Relaxed structures: C38H22

Hydrostatic pressure was applied to C38H22. The atoms and the lattice relaxed at each pressure.

C38H22 (P21/c), relaxed in HSE06+D3 (VASP):
{"group": "P2_1/c", "cell": {"a": 11.78, "b": 5.894, "c": 18.318, "beta": 96.41}, "sites": [["C", "4e", 0.0285, 0.1867, 0.0472], ["C", "4e", 0.0573, 0.1208, 0.5918], ["C", "4e", 0.065, 0.5464, 0.4412], ["C", "4e", 0.0942, 0.1395, 0.9881], ["C", "4e", 0.13, 0.5958, 0.3831], ["C", "4e", 0.1458, 0.5168, 0.079], ["C", "4e", 0.1843, 0.6457, 0.3331], ["C", "4e", 0.1869, 0.2156, 0.4772], ["C", "4e", 0.2123, 0.0321, 0.5213], ["C", "4e", 0.221, 0.5717, 0.7406], ["C", "4e", 0.2457, 0.7142, 0.2748], ["C", "4e", 0.2798, 0.5002, 0.6848], ["C", "4e", 0.3292, 0.5779, 0.2505], ["C", "4e", 0.366, 0.6367, 0.6594], ["C", "4e", 0.3903, 0.648, 0.1926], ["C", "4e", 0.4286, 0.5659, 0.6022], ["C", "4e", 0.4654, 0.0835, 0.3892], ["C", "4e", 0.4755, 0.5106, 0.1666], ["C", "4e", 0.4885, 0.2021, 0.9214], ["H", "4e", 0.006, 0.0829, 0.6357], ["H", "4e", 0.1552, 0.0341, 0.2596], ["H", "4e", 0.164, 0.6664, 0.1124], ["H", "4e", 0.2357, 0.2482, 0.9319], ["H", "4e", 0.2601, 0.1625, 0.1588], ["H", "4e", 0.2822, 0.5799, 0.0121], ["H", "4e", 0.3485, 0.0852, 0.7762], ["H", "4e", 0.4001, 0.5241, 0.9082], ["H", "4e", 0.4101, 0.0994, 0.0778], ["H", "4e", 0.4396, 0.1447, 0.9645], ["H", "4e", 0.4937, 0.1534, 0.6917]]}

C38H22 (P21/c), relaxed in rVV10 (our DFT code):
{"group": "P2_1/c", "cell": {"a": 11.608, "b": 5.859, "c": 18.282, "beta": 97.6}, "sites": [["C", "4e", 0.0294, 0.1904, 0.0477], ["C", "4e", 0.0584, 0.1132, 0.5923], ["C", "4e", 0.0656, 0.5461, 0.4406], ["C", "4e", 0.0957, 0.1437, 0.9882], ["C", "4e", 0.1302, 0.5953, 0.3823], ["C", "4e", 0.1476, 0.5292, 0.0793], ["C", "4e", 0.1846, 0.646, 0.3317], ["C", "4e", 0.1893, 0.2077, 0.4774], ["C", "4e", 0.215, 0.0196, 0.5217], ["C", "4e", 0.2209, 0.5653, 0.7394], ["C", "4e", 0.246, 0.7163, 0.2735], ["C", "4e", 0.2808, 0.0091, 0.1839], ["C", "4e", 0.3311, 0.5782, 0.2489], ["C", "4e", 0.3686, 0.6283, 0.6584], ["C", "4e", 0.3931, 0.651, 0.1913], ["C", "4e", 0.4321, 0.5552, 0.6015], ["C", "4e", 0.4603, 0.0883, 0.3906], ["C", "4e", 0.4794, 0.5123, 0.165], ["C", "4e", 0.4836, 0.1931, 0.9223], ["H", "4e", 0.0068, 0.075, 0.6364], ["H", "4e", 0.1538, 0.0411, 0.2585], ["H", "4e", 0.1654, 0.6823, 0.1125], ["H", "4e", 0.2384, 0.2442, 0.4319], ["H", "4e", 0.2608, 0.1749, 0.1582], ["H", "4e", 0.2856, 0.595, 0.0123], ["H", "4e", 0.3505, 0.0881, 0.7743], ["H", "4e", 0.3941, 0.5204, 0.9098], ["H", "4e", 0.4134, 0.1134, 0.0776], ["H", "4e", 0.4338, 0.1332, 0.965], ["H", "4e", 0.4975, 0.1552, 0.6896]]}

C38H22 (P21/c), relaxed in r2SCAN+D4 (our DFT code):
{"group": "P2_1/c", "cell": {"a": 11.676, "b": 5.852, "c": 18.235, "beta": 97.17}, "sites": [["C", "4e", 0.0286, 0.1898, 0.0474], ["C", "4e", 0.0572, 0.1155, 0.592], ["C", "4e", 0.0659, 0.5473, 0.4412], ["C", "4e", 0.0951, 0.1418, 0.9884], ["C", "4e", 0.1308, 0.5976, 0.3834], ["C", "4e", 0.1465, 0.5242, 0.0795], ["C", "4e", 0.1854, 0.6476, 0.3331], ["C", "4e", 0.1884, 0.2117, 0.4779], ["C", "4e", 0.2138, 0.0253, 0.5223], ["C", "4e", 0.2216, 0.5672, 0.7404], ["C", "4e", 0.2464, 0.7162, 0.2747], ["C", "4e", 0.2807, 0.0051, 0.1845], ["C", "4e", 0.3302, 0.5776, 0.2502], ["C", "4e", 0.3672, 0.6329, 0.6591], ["C", "4e", 0.3914, 0.6485, 0.1923], ["C", "4e", 0.4297, 0.5617, 0.6018], ["C", "4e", 0.4638, 0.0838, 0.3896], ["C", "4e", 0.4767, 0.5096, 0.1662], ["C", "4e", 0.487, 0.1996, 0.9219], ["H", "4e", 0.0056, 0.077, 0.6357], ["H", "4e", 0.1555, 0.0393, 0.2594], ["H", "4e", 0.1648, 0.6752, 0.113], ["H", "4e", 0.2376, 0.2488, 0.4328], ["H", "4e", 0.2611, 0.1692, 0.1584], ["H", "4e", 0.2843, 0.5874, 0.0133], ["H", "4e", 0.3495, 0.0871, 0.7759], ["H", "4e", 0.3982, 0.5246, 0.9086], ["H", "4e", 0.4109, 0.1053, 0.0777], ["H", "4e", 0.4382, 0.1415, 0.965], ["H", "4e", 0.4947, 0.1561, 0.6912]]}

C38H22 (P21/c), at 2 GPa, relaxed in HSE06+D3 (VASP):
{"group": "P2_1/c", "cell": {"a": 11.157, "b": 5.71, "c": 17.691, "beta": 99.96}, "sites": [["C", "4e", 0.0338, 0.1941, 0.0485], ["C", "4e", 0.0607, 0.5448, 0.4378], ["C", "4e", 0.0645, 0.1017, 0.5928], ["C", "4e", 0.0957, 0.1481, 0.9861], ["C", "4e", 0.1223, 0.5959, 0.377], ["C", "4e", 0.1512, 0.5476, 0.0762], ["C", "4e", 0.1757, 0.6525, 0.3259], ["C", "4e", 0.1889, 0.1973, 0.4727], ["C", "4e", 0.216, 0.5475, 0.7346], ["C", "4e", 0.2166, 0.0031, 0.5167], ["C", "4e", 0.2402, 0.728, 0.2685], ["C", "4e", 0.2804, 0.0297, 0.1807], ["C", "4e", 0.3281, 0.5873, 0.2459], ["C", "4e", 0.3708, 0.6114, 0.6567], ["C", "4e", 0.3941, 0.663, 0.1896], ["C", "4e", 0.4377, 0.536, 0.6008], ["C", "4e", 0.4547, 0.0972, 0.3905], ["C", "4e", 0.4759, 0.1773, 0.9217], ["C", "4e", 0.4819, 0.5199, 0.1641], ["H", "4e", 0.0149, 0.062, 0.6387], ["H", "4e", 0.1465, 0.0616, 0.2524], ["H", "4e", 0.1679, 0.7092, 0.1078], ["H", "4e", 0.2342, 0.2343, 0.4247], ["H", "4e", 0.2617, 0.2001, 0.1548], ["H", "4e", 0.286, 0.6179, 0.0053], ["H", "4e", 0.3466, 0.0834, 0.7718], ["H", "4e", 0.3877, 0.5161, 0.9092], ["H", "4e", 0.4202, 0.1375, 0.077], ["H", "4e", 0.4225, 0.1145, 0.9629], ["H", "4e", 0.4986, 0.1524, 0.6887]]}

C38H22 (P21/c), at 2 GPa, relaxed in r2SCAN+D4 (our DFT code):
{"group": "P2_1/c", "cell": {"a": 11.088, "b": 5.688, "c": 17.613, "beta": 100.52}, "sites": [["C", "4e", 0.0341, 0.1961, 0.0488], ["C", "4e", 0.0612, 0.5455, 0.4376], ["C", "4e", 0.0643, 0.0978, 0.5929], ["C", "4e", 0.0965, 0.1495, 0.9864], ["C", "4e", 0.123, 0.5972, 0.3771], ["C", "4e", 0.1516, 0.5529, 0.0764], ["C", "4e", 0.1765, 0.655, 0.3257], ["C", "4e", 0.1899, 0.1951, 0.473], ["C", "4e", 0.2171, 0.5429, 0.7344], ["C", "4e", 0.2176, 0.5017, 0.0172], ["C", "4e", 0.2409, 0.7306, 0.2684], ["C", "4e", 0.2821, 0.0343, 0.1805], ["C", "4e", 0.329, 0.5878, 0.2456], ["C", "4e", 0.3725, 0.6083, 0.6565], ["C", "4e", 0.3952, 0.6635, 0.1893], ["C", "4e", 0.4398, 0.533, 0.6007], ["C", "4e", 0.4528, 0.0969, 0.3908], ["C", "4e", 0.4736, 0.1761, 0.922], ["C", "4e", 0.4831, 0.5191, 0.1638], ["H", "4e", 0.0143, 0.0575, 0.6386], ["H", "4e", 0.1472, 0.0669, 0.2521], ["H", "4e", 0.1678, 0.7159, 0.1078], ["H", "4e", 0.2351, 0.2323, 0.4249], ["H", "4e", 0.2639, 0.2058, 0.1545], ["H", "4e", 0.2872, 0.6235, 0.0058], ["H", "4e", 0.3473, 0.0839, 0.7716], ["H", "4e", 0.3854, 0.5171, 0.9092], ["H", "4e", 0.4201, 0.1129, 0.9632], ["H", "4e", 0.4224, 0.1416, 0.0769], ["H", "4e", 0.4994, 0.1542, 0.6884]]}
